Relaxed structures from a DFT study of interstitial H in HfS2 (P-3m1)

They can include metastable forms and reference structures, such as a clean host or a free molecule. Learned potentials proposed many of the starting structures, and made any amorphous part.

A periodic cell (HHf18S36, charge +1), relaxed in r2SCAN+rVV10:
55
Lattice="10.8913 0 0 5.4457 9.4321 0 0 0 11.7602" pbc="T T T"
Hf 5.438 3.119 0.027
Hf 7.251 6.283 0.021
Hf 14.497 6.289 0.031
S 3.607 2.079 1.431
S 7.272 2.075 1.4
S 10.828 2.056 1.381
S 5.433 5.227 1.438
S 9.055 5.197 1.401
S 12.683 5.226 1.432
S 7.215 8.386 1.398
S 10.875 8.372 1.401
S 14.509 8.405 1.394
H 10.48 1.847 2.66
S 1.836 1.038 4.423
S 5.473 1.043 4.41
S 9.121 1.048 4.411
S 3.651 4.18 4.418
S 7.294 4.178 4.419
S 10.917 4.176 4.423
S 5.474 7.334 4.42
S 9.097 7.324 4.412
S 12.738 7.323 4.407
Hf 5.471 3.14 5.849
Hf 3.66 6.276 5.849
Hf 7.283 6.274 5.846
Hf 10.919 6.283 5.842
Hf 9.105 9.422 5.845
Hf 12.721 9.414 5.84
Hf 1.846 3.136 5.871
Hf 9.1 3.145 5.88
Hf 5.478 9.415 5.88
S 3.662 2.081 7.289
S 7.283 2.074 7.28
S 10.918 2.086 7.301
S 5.469 5.229 7.289
S 9.106 5.239 7.291
S 12.73 5.236 7.287
S 7.296 8.37 7.292
S 10.922 8.376 7.28
S 14.539 8.376 7.282
S 9.06 1.039 10.269
S 1.772 1.077 10.334
S 5.409 1.051 10.302
S 10.892 4.133 10.338
S 3.638 4.193 10.31
S 7.19 4.203 10.283
S 5.42 7.264 10.284
S 9.054 7.32 10.305
S 12.692 7.305 10.307
Hf 8.967 3.169 11.637
Hf 5.415 9.328 11.628
Hf 1.91 3.197 11.714
Hf 10.863 6.278 11.734
Hf 9.057 9.411 11.734
Hf 12.671 9.417 11.694

A periodic cell (HHf18S36, charge -1), relaxed in r2SCAN+rVV10:
55
Lattice="10.8913 0 0 5.4457 9.4321 0 0 0 11.7602" pbc="T T T"
Hf 7.26 0.006 0.015
Hf 3.633 6.291 0.015
Hf 10.898 6.296 0.018
Hf 0.144 0.086 0.11
Hf 3.48 0.085 0.097
Hf 1.812 2.973 0.098
H 1.827 1.061 0.717
S 7.261 2.114 1.395
S 5.462 5.233 1.389
S 9.062 5.234 1.389
S 12.706 5.211 1.434
S 10.867 8.402 1.436
S 14.536 8.395 1.436
S 3.789 2.182 1.508
S 10.731 2.167 1.513
S 7.247 8.211 1.508
S 1.817 1.048 4.441
S 5.452 1.047 4.445
S 9.074 1.044 4.447
S 3.632 4.199 4.447
S 7.262 4.192 4.44
S 10.895 4.197 4.449
S 5.442 7.334 4.446
S 9.081 7.334 4.447
S 12.71 7.335 4.445
Hf 3.633 0.001 5.878
Hf 1.819 3.143 5.88
Hf 5.447 3.145 5.875
Hf 9.076 3.144 5.875
Hf 7.26 6.287 5.875
Hf 10.897 6.292 5.881
Hf 14.521 6.29 5.882
Hf 5.447 9.43 5.879
Hf 12.706 9.427 5.878
S 3.636 2.096 7.305
S 7.26 2.093 7.309
S 10.89 2.096 7.303
S 5.446 5.238 7.311
S 9.078 5.241 7.309
S 12.708 5.237 7.313
S 7.264 8.381 7.304
S 10.89 8.386 7.313
S 14.524 8.385 7.313
S 1.811 1.044 10.134
S 7.261 4.189 10.248
S 12.704 7.337 10.331
S 9.085 7.397 10.349
S 5.401 1.012 10.351
S 9.12 1.017 10.353
S 3.577 4.172 10.354
S 10.947 4.172 10.355
S 5.441 7.392 10.351
Hf 5.445 3.144 11.68
Hf 9.074 3.15 11.685
Hf 7.266 6.283 11.676

A periodic cell (HHf18S36, atomic moments summing to 0.7 μB), relaxed in r2SCAN+rVV10:
55
Lattice="10.8913 0 0 5.4457 9.4321 0 0 0 11.7602" pbc="T T T"
Hf 0.04 0.024 0.04
Hf 3.582 0.028 0.026
Hf 7.257 0.006 0.007
Hf 1.814 3.093 0.022
Hf 10.899 6.291 0.005
Hf 14.518 6.284 0.005
H 1.832 1.059 0.775
S 7.255 2.111 1.407
S 5.452 5.231 1.406
S 9.07 5.238 1.408
S 12.708 5.224 1.429
S 10.88 8.392 1.426
S 14.53 8.389 1.426
S 3.682 2.126 1.477
S 10.832 2.126 1.483
S 7.257 8.317 1.483
S 1.816 1.049 4.448
S 5.447 1.05 4.451
S 9.078 1.05 4.452
S 3.633 4.192 4.452
S 7.263 4.193 4.453
S 10.892 4.192 4.452
S 5.448 7.334 4.453
S 9.077 7.334 4.451
S 12.708 7.335 4.45
Hf 1.817 3.145 5.879
Hf 5.448 3.144 5.882
Hf 9.077 3.144 5.883
Hf 3.63 6.288 5.881
Hf 7.263 6.287 5.883
Hf 10.893 6.288 5.88
Hf 5.447 9.431 5.878
Hf 9.077 9.431 5.877
Hf 12.708 9.43 5.878
S 3.63 2.093 7.308
S 7.262 2.093 7.309
S 10.894 2.094 7.309
S 5.446 5.24 7.31
S 9.079 5.24 7.311
S 12.707 5.238 7.308
S 7.262 8.386 7.309
S 10.891 8.384 7.306
S 14.524 8.384 7.307
S 1.814 1.049 10.222
S 5.426 1.032 10.338
S 9.1 1.036 10.343
S 3.604 4.185 10.335
S 7.259 4.191 10.297
S 10.913 4.185 10.336
S 12.707 7.339 10.335
S 5.444 7.365 10.344
S 9.081 7.359 10.339
Hf 5.448 3.148 11.714
Hf 9.079 3.147 11.723
Hf 7.263 6.286 11.723

A periodic cell (HHf18S36, charge +1), relaxed in r2SCAN+rVV10:
55
Lattice="10.8913 0 0 5.4457 9.4321 0 0 0 11.7602" pbc="T T T"
Hf 5.45 3.133 0.05
Hf 7.273 6.295 0.053
Hf 14.515 6.297 0.052
S 3.611 2.099 1.433
S 7.287 2.094 1.434
S 10.896 2.096 1.38
S 9.082 5.221 1.437
S 12.703 5.22 1.435
S 7.248 8.4 1.434
S 10.895 8.385 1.428
S 14.536 8.407 1.432
S 5.448 5.24 1.464
H 10.92 2.087 2.706
S 5.446 1.048 4.446
S 9.075 7.336 4.447
S 12.708 7.336 4.445
S 1.809 1.05 4.458
S 9.081 1.05 4.457
S 3.625 4.188 4.456
S 7.265 4.188 4.456
S 10.892 4.185 4.458
S 5.445 7.342 4.455
Hf 1.82 3.146 5.912
Hf 5.445 3.143 5.884
Hf 9.069 3.145 5.911
Hf 3.631 6.287 5.882
Hf 7.26 6.287 5.883
Hf 10.892 6.294 5.881
Hf 5.443 9.425 5.912
Hf 9.083 9.43 5.883
Hf 12.7 9.428 5.883
S 3.634 2.089 7.327
S 7.256 2.088 7.325
S 10.891 2.095 7.335
S 5.444 5.238 7.319
S 9.079 5.245 7.324
S 12.703 5.245 7.324
S 7.268 8.383 7.324
S 10.891 8.383 7.319
S 14.513 8.383 7.326
S 1.794 1.065 10.335
S 5.446 1.061 10.331
S 9.103 1.065 10.331
S 3.68 4.221 10.313
S 7.219 4.22 10.317
S 10.893 4.16 10.341
S 5.449 7.283 10.317
S 9.071 7.33 10.332
S 12.717 7.327 10.332
Hf 1.92 3.202 11.676
Hf 8.981 3.198 11.684
Hf 5.447 9.326 11.676
Hf 9.084 9.426 11.749
Hf 12.702 9.427 11.741
Hf 10.892 6.294 11.753

A periodic cell (HHf18S36, charge +1), relaxed in r2SCAN+rVV10:
55
Lattice="10.8913 0 0 5.4457 9.4321 0 0 0 11.7602" pbc="T T T"
Hf 9.054 3.094 0.011
Hf 12.672 3.093 0.001
Hf 5.422 3.21 0.046
Hf 10.862 6.223 0.015
Hf 8.958 9.319 0.097
Hf 12.767 9.322 0.098
S 3.64 2.033 1.408
S 7.2 2.036 1.417
S 10.865 2.032 1.424
S 5.417 5.231 1.428
S 9.033 5.192 1.426
S 12.689 5.187 1.424
S 7.185 8.297 1.447
S 10.866 8.348 1.442
S 14.543 8.297 1.447
S 1.802 1.036 4.434
S 5.442 1.03 4.423
S 9.073 1.036 4.431
S 3.616 4.177 4.431
S 7.259 4.172 4.435
S 10.882 4.176 4.442
S 5.439 7.316 4.44
S 9.074 7.31 4.437
S 12.695 7.309 4.437
Hf 5.438 3.133 5.85
Hf 9.066 9.415 5.844
Hf 12.712 9.415 5.849
Hf 9.077 3.128 5.877
Hf 12.697 3.132 5.878
Hf 3.622 6.269 5.876
Hf 7.251 6.269 5.876
Hf 10.884 6.263 5.882
Hf 5.436 9.411 5.877
S 3.624 2.073 7.301
S 7.246 2.075 7.302
S 10.885 2.075 7.312
S 5.438 5.214 7.305
S 9.068 5.22 7.314
S 12.701 5.224 7.317
S 7.258 8.369 7.301
S 10.884 8.375 7.308
S 14.509 8.366 7.306
H 5.409 0.773 9.06
S 1.815 0.984 10.33
S 9.02 0.992 10.331
S 3.609 4.13 10.31
S 7.231 4.122 10.31
S 10.862 4.141 10.328
S 5.418 7.286 10.29
S 9.058 7.306 10.325
S 12.668 7.307 10.329
S 5.42 0.972 10.374
Hf 7.246 6.232 11.699
Hf 14.484 6.231 11.699
Hf 16.306 9.39 11.707

A periodic cell (HHf36S72, charge +1), relaxed in r2SCAN+rVV10:
109
Lattice="10.8913 -6.2881 -5.8801 0 12.5762 -5.8801 10.8913 6.2881 5.8801" pbc="T T T"
H 10.671 8.265 -9.062
S 10.892 -2.132 -7.292
S 9.066 1.045 -7.308
S 12.698 1.046 -7.305
S 7.252 4.191 -7.31
S 10.878 4.204 -7.306
S 14.504 4.188 -7.305
S 5.434 7.339 -7.309
S 9.071 7.339 -7.297
S 12.695 7.337 -7.3
S 16.323 7.336 -7.306
S 3.616 10.483 -7.308
S 7.259 10.473 -7.307
S 10.878 10.48 -7.301
S 14.498 10.474 -7.308
S 18.139 10.472 -7.313
Hf 7.233 0.035 -5.861
Hf 10.878 0 -5.881
Hf 9.071 3.147 -5.881
Hf 12.682 3.145 -5.879
Hf 16.333 3.154 -5.877
Hf 7.24 6.283 -5.876
Hf 14.514 6.284 -5.875
Hf 18.139 6.279 -5.876
Hf 1.825 9.399 -5.862
Hf 5.439 9.437 -5.881
Hf 12.693 9.433 -5.853
Hf 16.315 9.435 -5.88
Hf 19.932 9.395 -5.864
Hf 7.245 12.565 -5.88
Hf 14.507 12.567 -5.879
Hf 14.528 0.048 -5.847
Hf 10.888 6.287 -5.844
Hf 9.067 9.44 -5.845
S 10.851 -4.208 -4.521
S 9.056 -1.072 -4.468
S 1.777 11.53 -4.469
S 16.339 11.536 -4.45
S 19.968 11.531 -4.471
S 12.702 -1.054 -4.443
S 7.251 2.105 -4.437
S 10.875 2.082 -4.442
S 14.507 2.117 -4.43
S 5.432 5.241 -4.441
S 9.06 5.238 -4.441
S 12.703 5.233 -4.433
S 16.325 5.242 -4.439
S 3.627 8.382 -4.437
S 7.245 8.381 -4.441
S 10.881 8.385 -4.419
S 14.512 8.381 -4.438
S 18.129 8.382 -4.436
S 5.42 11.532 -4.442
S 9.063 11.538 -4.434
S 12.693 11.533 -4.437
S 19.966 1.054 -1.454
S 18.074 4.226 -1.467
S 10.877 16.694 -1.468
S 9.059 1.046 -1.425
S 12.694 1.048 -1.426
S 1.777 1.077 -1.41
S 5.433 1.053 -1.423
S 16.317 1.052 -1.432
S 3.67 4.223 -1.436
S 7.254 4.194 -1.422
S 10.882 4.194 -1.431
S 14.498 4.197 -1.431
S 5.437 7.34 -1.422
S 9.064 7.336 -1.426
S 12.696 7.336 -1.429
S 16.319 7.34 -1.426
S 7.251 10.48 -1.431
S 10.88 10.481 -1.428
S 14.509 10.48 -1.431
S 9.063 13.612 -1.429
S 12.694 13.616 -1.429
Hf 1.926 3.217 -0.051
Hf 19.839 3.2 -0.109
Hf 10.867 18.735 -0.108
Hf 3.617 -0.001 0
Hf 10.879 0.006 0.005
Hf 18.136 -0.003 -0.02
Hf 5.484 3.138 0.032
Hf 9.078 3.147 0.003
Hf 12.688 3.148 0.005
Hf 16.277 3.143 0.017
Hf 7.258 6.295 0.016
Hf 10.882 6.293 0.006
Hf 14.5 6.292 0.012
Hf 9.069 9.431 0.007
Hf 12.691 9.43 0.005
Hf 16.32 9.438 0.001
Hf 10.88 12.566 0.013
Hf 14.51 12.569 0.001
S 3.617 2.107 1.435
S 7.266 2.084 1.449
S 10.882 2.096 1.441
S 14.501 2.087 1.446
S 18.149 2.107 1.407
S 5.439 5.244 1.447
S 9.07 5.241 1.441
S 12.691 5.24 1.444
S 16.322 5.243 1.44
S 7.251 8.39 1.442
S 10.88 8.385 1.44
S 14.51 8.388 1.44
S 9.063 11.525 1.443
S 12.698 11.526 1.441
S 10.879 14.668 1.44

A periodic cell (HHf36S72, charge -1), relaxed in r2SCAN+rVV10:
109
Lattice="10.8913 -6.2881 -5.8801 0 12.5762 -5.8801 10.8913 6.2881 5.8801" pbc="T T T"
Hf 11.041 6.375 -11.64
S 10.938 -2.136 -7.289
S 9.09 1.043 -7.324
S 12.706 1.036 -7.315
S 7.266 4.197 -7.325
S 10.896 4.191 -7.315
S 14.515 4.191 -7.315
S 9.077 7.343 -7.315
S 12.705 7.337 -7.319
S 16.335 7.343 -7.315
S 5.447 7.353 -7.325
S 3.616 10.542 -7.288
S 7.249 10.488 -7.316
S 10.886 10.478 -7.315
S 14.526 10.478 -7.315
S 18.163 10.488 -7.316
Hf 10.907 -0.046 -5.881
Hf 9.08 3.134 -5.894
Hf 12.706 3.125 -5.877
Hf 7.253 6.299 -5.895
Hf 10.888 6.287 -5.882
Hf 14.524 6.288 -5.883
Hf 9.058 9.443 -5.878
Hf 12.706 9.436 -5.884
Hf 16.354 9.443 -5.878
Hf 5.413 9.471 -5.882
Hf 12.707 -3.318 -5.763
Hf 3.479 12.664 -5.76
S 9.058 -1.039 -4.473
S 7.256 2.098 -4.468
S 10.888 2.084 -4.459
S 14.524 2.084 -4.459
S 5.444 5.236 -4.468
S 9.072 5.238 -4.462
S 12.706 5.237 -4.456
S 16.34 5.239 -4.463
S 3.628 8.365 -4.472
S 7.248 8.388 -4.459
S 10.888 8.387 -4.456
S 14.524 8.387 -4.457
S 18.163 8.389 -4.459
S 9.066 11.537 -4.459
S 12.706 11.532 -4.463
S 16.346 11.537 -4.459
S 10.733 -4.103 -4.362
S 12.705 -1.075 -4.437
S 1.814 11.349 -4.361
S 5.424 11.541 -4.438
S 19.988 11.542 -4.437
S 1.814 1.049 -1.604
S 7.285 4.207 -1.47
S 10.894 4.193 -1.457
S 14.517 4.194 -1.457
S 18.126 4.207 -1.47
S 9.077 7.341 -1.458
S 12.706 7.338 -1.455
S 16.335 7.341 -1.458
S 10.889 10.478 -1.457
S 14.523 10.478 -1.458
S 12.706 13.597 -1.469
S 5.386 1.031 -1.409
S 9.063 1.039 -1.445
S 12.706 1.042 -1.445
S 16.348 1.04 -1.445
S 20.026 1.031 -1.409
S 3.583 4.152 -1.41
S 5.43 7.331 -1.444
S 7.255 10.485 -1.445
S 9.074 13.641 -1.444
S 10.904 16.83 -1.409
Hf 5.45 3.149 -0.067
Hf 19.96 3.149 -0.068
Hf 12.706 15.714 -0.066
Hf 7.212 0.011 -0.002
Hf 10.879 0.002 -0.013
Hf 14.534 0.002 -0.013
Hf 18.2 0.011 -0.003
Hf 9.073 3.138 -0.025
Hf 12.706 3.145 -0.026
Hf 16.338 3.139 -0.024
Hf 3.613 6.241 -0.001
Hf 7.254 6.29 -0.025
Hf 10.889 6.288 -0.024
Hf 14.523 6.288 -0.023
Hf 18.157 6.291 -0.025
Hf 5.44 9.422 -0.015
Hf 9.076 9.433 -0.026
Hf 12.706 9.436 -0.023
Hf 16.336 9.433 -0.026
Hf 7.268 12.588 -0.014
Hf 10.887 12.581 -0.024
Hf 14.526 12.582 -0.025
Hf 9.108 15.76 -0.002
H 1.814 1.05 0.778
S 7.276 2.108 1.408
S 10.894 2.099 1.413
S 14.518 2.099 1.414
S 18.135 2.108 1.408
S 5.463 5.249 1.408
S 9.076 5.241 1.405
S 12.706 5.241 1.405
S 16.336 5.242 1.406
S 7.264 8.386 1.412
S 10.891 8.384 1.406
S 14.521 8.385 1.406
S 9.076 11.525 1.413
S 12.707 11.528 1.406
S 10.892 14.653 1.408
S 3.788 2.185 1.519

A periodic cell (HHf36S72, atomic moments summing to 0.7 μB), relaxed in r2SCAN+rVV10:
109
Lattice="10.8913 -6.2881 -5.8801 0 12.5762 -5.8801 10.8913 6.2881 5.8801" pbc="T T T"
Hf 10.94 6.317 -11.719
S 10.914 -2.115 -7.307
S 9.081 1.045 -7.319
S 12.706 1.042 -7.317
S 7.262 4.193 -7.318
S 10.893 4.191 -7.315
S 14.52 4.191 -7.315
S 5.445 7.342 -7.319
S 9.075 7.338 -7.315
S 12.706 7.336 -7.316
S 16.337 7.338 -7.316
S 3.626 10.51 -7.306
S 7.255 10.483 -7.317
S 10.889 10.48 -7.316
S 14.524 10.48 -7.316
S 18.157 10.484 -7.317
Hf 10.897 -0.014 -5.884
Hf 9.078 3.141 -5.886
Hf 12.706 3.138 -5.881
Hf 7.258 6.292 -5.886
Hf 10.889 6.288 -5.88
Hf 14.523 6.288 -5.882
Hf 5.436 9.444 -5.885
Hf 9.07 9.436 -5.881
Hf 12.706 9.434 -5.882
Hf 16.343 9.436 -5.882
Hf 12.707 -3.2 -5.843
Hf 3.581 12.606 -5.842
S 9.073 -1.051 -4.461
S 7.259 2.096 -4.454
S 10.891 2.089 -4.453
S 14.522 2.089 -4.453
S 5.444 5.24 -4.454
S 9.074 5.239 -4.453
S 12.707 5.238 -4.451
S 16.339 5.24 -4.454
S 3.626 8.383 -4.461
S 7.255 8.388 -4.453
S 10.89 8.386 -4.451
S 14.523 8.386 -4.452
S 18.158 8.388 -4.453
S 9.07 11.533 -4.453
S 12.706 11.531 -4.454
S 16.343 11.532 -4.453
S 10.825 -4.153 -4.396
S 12.706 -1.064 -4.448
S 1.815 11.452 -4.395
S 5.431 11.537 -4.448
S 19.981 11.537 -4.447
S 1.814 1.048 -1.545
S 7.27 4.198 -1.453
S 18.143 4.198 -1.451
S 12.706 13.614 -1.451
S 5.418 1.038 -1.427
S 9.07 1.046 -1.439
S 12.707 1.047 -1.438
S 16.343 1.046 -1.439
S 19.995 1.038 -1.426
S 3.607 4.174 -1.428
S 10.893 4.191 -1.443
S 14.521 4.191 -1.442
S 5.44 7.333 -1.439
S 9.076 7.338 -1.443
S 12.707 7.337 -1.443
S 16.337 7.338 -1.442
S 7.26 10.482 -1.438
S 10.89 10.48 -1.443
S 14.523 10.48 -1.443
S 9.077 13.631 -1.439
S 10.896 16.799 -1.426
Hf 7.245 0.002 -0.004
Hf 10.886 0.001 -0.007
Hf 14.526 0 -0.006
Hf 18.167 0.003 -0.004
Hf 9.077 3.142 -0.009
Hf 12.707 3.144 -0.009
Hf 16.336 3.142 -0.008
Hf 5.455 3.15 -0.041
Hf 19.958 3.15 -0.039
Hf 3.624 6.274 -0.004
Hf 7.259 6.291 -0.009
Hf 10.89 6.288 -0.012
Hf 14.523 6.288 -0.012
Hf 18.154 6.291 -0.009
Hf 5.444 9.428 -0.007
Hf 9.076 9.433 -0.009
Hf 12.706 9.434 -0.012
Hf 16.337 9.433 -0.009
Hf 7.263 12.581 -0.006
Hf 10.889 12.576 -0.008
Hf 14.525 12.576 -0.009
Hf 9.085 15.732 -0.004
Hf 12.706 15.71 -0.039
H 1.82 1.052 0.725
S 7.259 2.101 1.418
S 10.89 2.098 1.425
S 14.522 2.097 1.426
S 18.153 2.101 1.419
S 5.449 5.237 1.419
S 9.076 5.241 1.421
S 12.706 5.243 1.423
S 16.337 5.241 1.422
S 7.262 8.383 1.425
S 10.893 8.384 1.423
S 14.52 8.384 1.423
S 9.077 11.528 1.426
S 12.707 11.528 1.422
S 10.896 14.671 1.419
S 3.698 2.136 1.485

A periodic cell (HHf36S72, charge +1), relaxed in r2SCAN+rVV10:
109
Lattice="10.8913 -6.2881 -5.8801 0 12.5762 -5.8801 10.8913 6.2881 5.8801" pbc="T T T"
H 10.908 8.387 -9.05
S 10.891 -2.123 -7.306
S 9.072 1.05 -7.307
S 12.712 1.05 -7.307
S 7.263 4.194 -7.304
S 10.892 4.204 -7.303
S 14.521 4.194 -7.304
S 5.448 7.337 -7.305
S 9.081 7.338 -7.296
S 12.703 7.339 -7.296
S 16.336 7.337 -7.305
S 3.63 10.476 -7.308
S 7.271 10.476 -7.304
S 10.892 10.476 -7.297
S 14.512 10.476 -7.304
S 18.154 10.477 -7.308
Hf 7.242 0.038 -5.858
Hf 10.892 0.004 -5.888
Hf 14.542 0.039 -5.858
Hf 9.082 3.149 -5.876
Hf 12.701 3.149 -5.876
Hf 5.439 3.152 -5.874
Hf 16.345 3.152 -5.874
Hf 3.634 6.278 -5.874
Hf 7.257 6.286 -5.871
Hf 14.527 6.286 -5.871
Hf 18.15 6.278 -5.874
Hf 1.84 9.396 -5.86
Hf 5.453 9.434 -5.878
Hf 16.331 9.435 -5.878
Hf 19.944 9.396 -5.86
Hf 7.263 12.569 -5.876
Hf 10.892 12.581 -5.872
Hf 14.521 12.569 -5.876
Hf 10.892 6.286 -5.845
Hf 9.075 9.433 -5.846
Hf 12.709 9.433 -5.845
S 10.894 -4.194 -4.529
S 9.07 -1.064 -4.463
S 12.715 -1.066 -4.465
S 1.798 11.53 -4.465
S 19.987 11.53 -4.465
S 7.262 2.107 -4.433
S 10.892 2.084 -4.444
S 14.522 2.107 -4.433
S 5.447 5.24 -4.436
S 9.072 5.237 -4.434
S 12.712 5.237 -4.434
S 16.337 5.24 -4.436
S 3.641 8.379 -4.434
S 7.256 8.382 -4.434
S 10.892 8.384 -4.419
S 14.528 8.382 -4.434
S 18.143 8.379 -4.434
S 5.436 11.533 -4.445
S 9.076 11.533 -4.434
S 12.707 11.533 -4.434
S 16.348 11.533 -4.445
S 3.692 4.227 -1.458
S 18.093 4.226 -1.456
S 10.892 16.699 -1.46
S 9.077 1.047 -1.423
S 12.707 1.047 -1.423
S 1.795 1.061 -1.43
S 5.451 1.053 -1.427
S 16.334 1.053 -1.426
S 19.99 1.063 -1.427
S 7.27 4.196 -1.424
S 10.892 4.194 -1.429
S 14.514 4.196 -1.424
S 5.454 7.342 -1.424
S 9.078 7.338 -1.426
S 12.706 7.337 -1.426
S 16.33 7.342 -1.424
S 7.263 10.48 -1.429
S 10.892 10.479 -1.426
S 14.521 10.48 -1.429
S 9.076 13.615 -1.424
S 12.708 13.615 -1.424
Hf 1.931 3.209 -0.095
Hf 19.853 3.211 -0.089
Hf 10.893 18.732 -0.094
Hf 3.634 -0.002 -0.009
Hf 18.15 -0.002 -0.008
Hf 5.489 3.142 0.022
Hf 9.087 3.147 0.007
Hf 12.697 3.147 0.006
Hf 16.294 3.142 0.023
Hf 7.273 6.295 0.015
Hf 10.892 6.292 0.007
Hf 14.511 6.295 0.015
Hf 9.08 9.43 0.008
Hf 12.704 9.43 0.008
Hf 10.892 12.563 0.015
S 3.618 2.11 1.416
S 7.271 2.09 1.447
S 10.892 2.095 1.444
S 14.513 2.089 1.448
S 18.165 2.109 1.418
S 5.452 5.243 1.443
S 9.082 5.239 1.444
S 12.702 5.239 1.444
S 16.331 5.244 1.444
S 7.263 8.388 1.444
S 10.892 8.383 1.441
S 14.521 8.388 1.444
S 9.074 11.524 1.444
S 12.71 11.524 1.444
S 10.892 14.665 1.442

A periodic cell (HHf36S72, charge +1), relaxed in r2SCAN+rVV10:
109
Lattice="10.8913 -6.2881 -5.8801 0 12.5762 -5.8801 10.8913 6.2881 5.8801" pbc="T T T"
S 10.89 -2.109 -7.323
S 9.055 1.019 -7.297
S 12.708 1.044 -7.327
S 7.241 4.183 -7.31
S 10.875 4.176 -7.319
S 14.516 4.177 -7.327
S 5.439 7.336 -7.329
S 9.083 7.333 -7.331
S 12.695 7.33 -7.329
S 16.332 7.328 -7.342
S 3.621 10.475 -7.325
S 7.258 10.475 -7.325
S 10.886 10.47 -7.326
S 14.512 10.473 -7.327
S 18.151 10.473 -7.327
Hf 10.925 -0.008 -5.903
Hf 9.071 3.132 -5.88
Hf 12.701 3.142 -5.885
Hf 7.28 6.316 -5.91
Hf 10.892 6.274 -5.885
Hf 14.513 6.28 -5.918
Hf 5.44 9.435 -5.898
Hf 9.074 9.433 -5.887
Hf 12.697 9.425 -5.89
Hf 16.332 9.424 -5.913
Hf 10.877 12.559 -5.888
Hf 14.52 12.559 -5.885
Hf 18.141 12.559 -5.885
Hf 7.363 -0.08 -5.779
Hf 5.439 3.271 -5.816
S 10.895 -4.209 -4.456
S 12.708 -1.062 -4.457
S 7.223 2.076 -4.464
S 10.886 2.083 -4.456
S 14.516 2.088 -4.457
S 9.066 5.232 -4.46
S 12.71 5.235 -4.459
S 16.331 5.237 -4.465
S 3.624 8.38 -4.46
S 7.256 8.381 -4.46
S 10.887 8.372 -4.458
S 14.519 8.371 -4.465
S 18.144 8.372 -4.465
S 1.811 11.519 -4.453
S 5.44 11.519 -4.456
S 9.069 11.519 -4.452
S 12.7 11.516 -4.458
S 16.331 11.507 -4.458
S 19.962 11.517 -4.458
S 9.132 -1.096 -4.42
S 5.44 5.291 -4.438
H 16.323 7.16 -2.71
S 12.688 13.621 -1.45
S 1.811 1.035 -1.446
S 5.44 1.039 -1.442
S 9.068 1.036 -1.445
S 12.701 1.028 -1.447
S 19.96 1.028 -1.448
S 16.331 1.051 -1.434
S 3.629 4.184 -1.445
S 7.25 4.184 -1.445
S 10.88 4.179 -1.442
S 14.511 4.197 -1.409
S 18.15 4.197 -1.411
S 5.44 7.327 -1.444
S 9.062 7.331 -1.446
S 12.715 7.307 -1.414
S 16.329 7.306 -1.357
S 7.255 10.466 -1.446
S 10.894 10.464 -1.439
S 14.528 10.471 -1.43
S 9.076 13.618 -1.449
S 10.885 16.758 -1.446
Hf 3.628 -0.008 -0.01
Hf 7.252 -0.007 -0.009
Hf 1.82 3.128 -0.016
Hf 5.44 3.131 -0.009
Hf 9.059 3.128 -0.015
Hf 12.679 3.094 -0.019
Hf 16.331 3.126 0.016
Hf 19.981 3.095 -0.02
Hf 3.633 6.275 -0.006
Hf 7.246 6.275 -0.006
Hf 10.845 6.28 -0.021
Hf 5.44 9.416 -0.009
Hf 9.069 9.429 -0.005
Hf 12.698 9.421 0.002
Hf 7.259 12.569 -0.037
Hf 10.879 12.562 -0.005
Hf 14.491 12.604 -0.029
Hf 9.075 15.713 -0.01
Hf 12.697 15.722 -0.007
Hf 10.893 18.847 -0.008
Hf 14.407 6.208 0.104
S 3.625 2.085 1.425
S 7.254 2.085 1.425
S 10.875 2.078 1.425
S 14.508 2.08 1.429
S 18.154 2.08 1.429
S 5.439 5.228 1.428
S 9.062 5.226 1.425
S 16.331 5.246 1.442
S 7.255 8.375 1.423
S 10.884 8.371 1.425
S 14.546 8.365 1.418
S 9.06 11.523 1.422
S 12.704 11.521 1.421
S 10.884 14.66 1.423
S 12.638 5.191 1.462

A periodic cell (HHf18S36, charge +1), relaxed in r2SCAN+rVV10:
55
Lattice="10.8913 0 0 5.4457 9.4321 0 0 0 11.7602" pbc="T T T"
Hf 5.446 3.111 0.013
Hf 9.06 3.11 0.018
Hf 7.25 6.235 0.034
Hf 12.705 3.241 0.051
Hf 9.166 9.348 0.103
Hf 16.242 9.342 0.133
S 3.588 2.062 1.417
S 7.25 2.057 1.438
S 10.927 2.063 1.419
S 5.422 5.202 1.441
S 9.077 5.203 1.441
S 12.7 5.249 1.442
S 10.935 8.316 1.462
S 14.465 8.316 1.471
S 7.265 8.367 1.452
S 1.802 1.053 4.444
S 5.436 1.056 4.45
S 9.053 1.056 4.449
S 3.621 4.195 4.455
S 7.246 4.199 4.464
S 10.872 4.197 4.455
S 5.434 7.332 4.456
S 9.059 7.334 4.453
S 12.689 7.339 4.456
Hf 3.627 0.002 5.862
Hf 10.87 0.004 5.856
Hf 5.432 3.146 5.895
Hf 9.06 3.147 5.892
Hf 12.692 3.152 5.871
Hf 7.248 6.286 5.893
Hf 10.875 6.293 5.89
Hf 14.501 6.292 5.89
Hf 12.691 9.43 5.892
S 3.609 2.091 7.317
S 7.247 2.095 7.322
S 10.88 2.094 7.313
S 5.43 5.246 7.321
S 9.062 5.242 7.323
S 12.689 5.238 7.317
S 7.244 8.404 7.319
S 10.871 8.39 7.317
S 14.513 8.392 7.313
H 1.719 0.665 9.076
S 5.427 1.015 10.341
S 3.626 4.151 10.323
S 7.252 4.159 10.341
S 10.888 4.151 10.328
S 9.056 7.328 10.348
S 12.699 7.306 10.323
S 1.813 0.986 10.391
S 9.095 1.005 10.357
S 5.452 7.334 10.355
Hf 3.644 6.251 11.722
Hf 10.868 6.253 11.724
Hf 12.7 9.414 11.73
